Computed properties of Hf3Si5C8 (P3m1)

Hf3Si5C8 was built from Ti3Si5C8 (P3m1; itself made from SiC by substitution) by replacing Ti by Hf.

How was it computed?
We optimised the atoms and lattice with plane-wave r2SCAN in our DFT code, keeping the symmetry. We then ran the hybrid HSE06 (our DFT code) on the result. For comparison we relaxed it with PBEsol (our DFT code).

Computing times, on virtual CPUs of a shared AMD EPYC server
Method | k-points | One run
r2SCAN (our DFT code) | 10×10×1 | 50 s on 1 CPU
PBEsol (our DFT code) | 10×10×1 | 26 s on 1 CPU
SCAN (VASP) | 10×10×1 | not given
HSE06 (our DFT code) | 5×5×1 | 80 s on 1 CPU
HISS (our DFT code) | 5×5×1 | 92 s on 1 CPU
One run is the wall time to compute the 16-atom cell from scratch, at fixed geometry with those k-points, plus any analysis of its bands, orbitals and charges, which differs between methods.

The formation energy's elemental references include diamond-cubic C.

Where are the atoms?
The crystal is trigonal (P3m1). Its primitive cell in fractional coordinates:
a, b, c = 3.255, 3.255, 21.616 Å; α, β, γ = 90°, 90°, 120°
C 0.3333 0.6667 0.3411
C 0.6667 0.3333 0.2292
C 0.6667 0.3333 0.8269
C 0 0 0.5988
C 0.3333 0.6667 0.97
C 0 0 0.0844
C 0.3333 0.6667 0.7139
C 0.6667 0.3333 0.484
Si 0.3333 0.6667 0.6257
Si 0 0 0.9968
Si 0.6667 0.3333 0.7413
Si 0.3333 0.6667 0.2556
Si 0 0 0.5102
Hf 0.3333 0.6667 0.867
Hf 0.6667 0.3333 0.381
Hf 0.6667 0.3333 0.1262

What does the calculation predict?
Property | r2SCAN | HSE06 | PBEsol
Band gap (eV) | 0.92 | 1.34 | 0.59
Formation energy (eV/atom) | −0.177 | n/a | −0.058
Volume per atom (Å³) | 12.39 | n/a | 12.29
Harmonic-mean electron mass (m_e) | 0.469 | n/a | 0.623
Harmonic-mean hole mass (m_e) | 0.43 | n/a | 0.34

In r2SCAN the gap is direct; the conduction edge is mainly Hf d. The hybrid HISS in our DFT code disagrees on the band gap, giving 1.73 eV.

What is known of its stability?
At 0 K, PBEsol finds it unstable, with imaginary vibration at the zone centre (down to 26i cm⁻¹).